Relaxed structures: Al2O3

Films of Al2O3 with (11-20) faces were cut to different thicknesses. Each has the bulk's composition, and bare surfaces. The in-plane lattice was held at the bulk's, and all atoms relaxed.

The (11-20) surface of Al2O3 (R3m), 6.1 Å film, relaxed in PBE (Quantum ESPRESSO):
20
Lattice="6.1 0 0 -1.5153 5.0433 0 0 0 17.5606" pbc="T T F"
O 1.955 1.863 6.281
O 4.18 4.521 6.447
Al 0.303 1.119 6.666
O 5.119 2.213 6.845
Al 2.684 3.495 6.754
O 1.16 4.422 6.892
Al -0.484 3.751 7.571
Al 2.782 1.017 7.811
O 0.961 0.553 8.34
O 2.992 2.798 8.402
O 3.75 0.277 9.159
O 0.204 3.075 9.221
Al 2.024 3.538 9.75
Al 0.274 1.229 9.99
O 1.918 1.9 10.669
O 4.362 4.735 10.716
Al 3.442 0.973 10.806
Al -0.455 3.641 10.895
O 4.938 1.999 11.114
O 1.198 4.385 11.279

The (11-20) surface of Al2O3 (R3m), 7.6 Å film, relaxed in PBE (Quantum ESPRESSO):
25
Lattice="6.1 0 0 -1.5153 5.0433 0 0 0 19.0808" pbc="T T F"
O 3.605 4.748 5.896
Al 0.184 0.974 6.42
O 2.073 1.701 6.519
O -0.504 2.541 6.496
Al 2.659 3.482 6.674
Al -0.674 3.498 7.916
O 1.408 4.257 7.862
O 0.473 0.198 8.041
Al 2.941 1.089 8.081
O 3.604 2.943 8.161
O 4.311 0.525 9.54
Al 0.052 1.068 9.54
O 1.942 1.662 9.54
O -0.244 2.845 9.54
Al 2.419 3.636 9.54
O 3.604 2.943 10.919
O 0.473 0.198 11.04
Al 2.941 1.089 10.999
Al -0.674 3.498 11.165
O 1.408 4.257 11.219
Al 2.659 3.482 12.407
O 2.073 1.701 12.562
O -0.504 2.541 12.585
Al 0.184 0.974 12.661
O 3.605 4.748 13.185

The (11-20) surface of Al2O3 (R3m), 9.1 Å film, relaxed in PBE (Quantum ESPRESSO):
30
Lattice="6.1 0 0 -1.5153 5.0433 0 0 0 20.6009" pbc="T T F"
O 3.657 4.707 5.932
Al 0.215 0.957 6.435
O 2.08 1.682 6.542
O -0.503 2.51 6.469
Al 2.66 3.466 6.692
Al -0.691 3.475 7.876
O 1.414 4.239 7.858
O 0.525 0.188 8.069
Al 2.939 1.062 8.12
O 3.601 2.93 8.177
O 4.351 0.509 9.53
O -0.309 2.787 9.489
Al 0.099 1.061 9.557
O 1.998 1.658 9.624
Al 2.429 3.613 9.565
Al 3.186 1.091 11.036
Al -0.659 3.583 11.044
O 1.241 4.18 10.977
O 0.449 0.266 11.112
O 3.593 3.03 11.071
O 4.358 0.408 12.424
O -0.232 2.71 12.532
Al 2.182 3.584 12.481
Al 0.067 0.954 12.725
O 2.172 1.717 12.743
Al 3.418 0.944 13.909
O 1.323 4.204 14.059
O -1.261 5.032 14.132
Al -0.543 3.479 14.166
O 4.414 2.185 14.669

The (11-20) surface of Al2O3 (R3m), 10.6 Å film, relaxed in PBE (Quantum ESPRESSO):
35
Lattice="6.1 0 0 -1.5153 5.0433 0 0 0 22.1211" pbc="T T F"
O 3.657 4.691 5.922
Al 0.221 0.94 6.42
O 2.094 1.669 6.544
O -0.497 2.491 6.478
Al 2.674 3.45 6.7
Al -0.665 3.465 7.881
O 1.415 4.218 7.862
O 0.527 0.172 8.049
Al 2.951 1.046 8.126
O 3.617 2.92 8.188
O 4.344 0.501 9.525
Al 0.093 1.05 9.519
O -0.273 2.79 9.505
O 1.998 1.631 9.618
Al 2.445 3.587 9.587
O 0.363 0.219 11.061
Al 3.182 1.071 11.061
O 3.632 3.007 11.061
Al -0.599 3.587 11.061
O 1.301 4.173 11.061
O 1.998 1.631 12.503
Al 2.445 3.587 12.534
O 4.344 0.501 12.597
Al 0.093 1.05 12.602
O -0.273 2.79 12.616
O 3.617 2.92 13.933
Al 2.951 1.046 13.995
O 0.527 0.172 14.073
Al -0.665 3.465 14.241
O 1.415 4.218 14.259
Al 2.674 3.45 15.421
O 2.094 1.669 15.577
O -0.497 2.491 15.644
Al 0.221 0.94 15.702
O 3.657 4.691 16.199
